Trigonal LaSc2BiO6 from first principles

The starting structure is that of LaAlO3 (R-3c), with Al replaced by Sc and half of the La replaced by Bi in one ordered arrangement.

Structure relaxed by PBE in the program VASP. Also run on that structure: the hybrid HSE06 (VASP). Relaxed separately: the machine-learned potential SevenNet-0.

Computing times, on virtual CPUs of a shared server
Method | k-points | One run
PBE (VASP) | 5×5×5 | 2.6 min on 1 CPU
HSE06 (VASP) | 3×3×3 | 10 min on 4 CPUs
SevenNet-0 | n/a | under 1 s on 1 CPU
One run is the wall time to compute the 10-atom cell from scratch, at fixed geometry with those k-points, plus any analysis of its bands, orbitals and charges, which differs between methods.

A machine-learned potential finds that this structure, once disturbed, distorts and gains at least 28 meV per atom. The HSE06 k-mesh misses a band edge, which was reached by a step of 0.71 eV along the PBE bands. Spin-orbit coupling is left out of the properties listed below, though the crystal holds Bi.

The crystal is trigonal (R32). Its primitive cell in extended XYZ format, in Å:
10
Lattice="2.8962 1.6721 4.6536 -2.8962 1.6721 4.6536 0 -3.3442 4.6536" pbc="T T T"
O 1.721 -0.364 4.654
O -1.175 -1.309 4.654
O -0.546 1.672 4.654
O 1.164 2.016 6.98
O -2.328 0 6.98
O 1.164 -2.016 6.98
Sc 0 0 10.459
Sc 0 0 3.502
La 0 0 0
Bi 0 0 6.98

Band gap (eV): PBE gives 1.87, HSE06 gives 2.94
Formation energy (eV/atom): PBE gives −2.905
Volume per atom (Å³): PBE gives 13.52, SevenNet-0 gives 13.56
Harmonic-mean electron mass (m_e): PBE gives 0.506

In PBE the gap is direct; the valence edge is mainly O p; the conduction edge is mainly Bi p. PBEsol in the program GPAW has no result, as it didn't converge within the allowed steps. mBJ in the program VASP has no result, as it failed a test of convergence.

At 0 K, SevenNet-0 finds it unstable, with imaginary vibration at the zone centre (down to 128i cm⁻¹).